Relaxed structures: ScSe

In ScSe, a fraction x of the Se atoms was replaced by N. Every composition used one cell of 8 atoms with 4 of these sites, and the atoms and the lattice relaxed.

Sc4Se3N (Pm-3m), unstable to distortion according to a learned potential, relaxed in PBE (VASP):
{"group": "Pm-3m", "cell": {"a": 5.285}, "sites": [["N", "1b", 0.5, 0.5, 0.5], ["Sc", "1a", 0, 0, 0], ["Sc", "3c", 0, 0.5, 0.5], ["Se", "3d", 0, 0, 0.5]]}

Sc2SeN (P4/mmm), relaxed in PBEsol (Quantum ESPRESSO):
{"group": "P4/mmm", "cell": {"a": 3.531, "c": 4.985}, "sites": [["N", "1b", 0, 0, 0.5], ["Sc", "1a", 0, 0, 0], ["Sc", "1d", 0.5, 0.5, 0.5], ["Se", "1c", 0.5, 0.5, 0]]}

Sc2SeN (P4/mmm), relaxed in PBE (VASP):
{"group": "P4/mmm", "cell": {"a": 3.581, "c": 5.055}, "sites": [["N", "1b", 0, 0, 0.5], ["Sc", "1a", 0, 0, 0], ["Sc", "1d", 0.5, 0.5, 0.5], ["Se", "1c", 0.5, 0.5, 0]]}

Sc4SeN3 (Pm-3m), unstable to distortion according to a learned potential, relaxed in PBE (VASP):
{"group": "Pm-3m", "cell": {"a": 4.804}, "sites": [["N", "3c", 0, 0.5, 0.5], ["Sc", "1b", 0.5, 0.5, 0.5], ["Sc", "3d", 0, 0, 0.5], ["Se", "1a", 0, 0, 0]]}
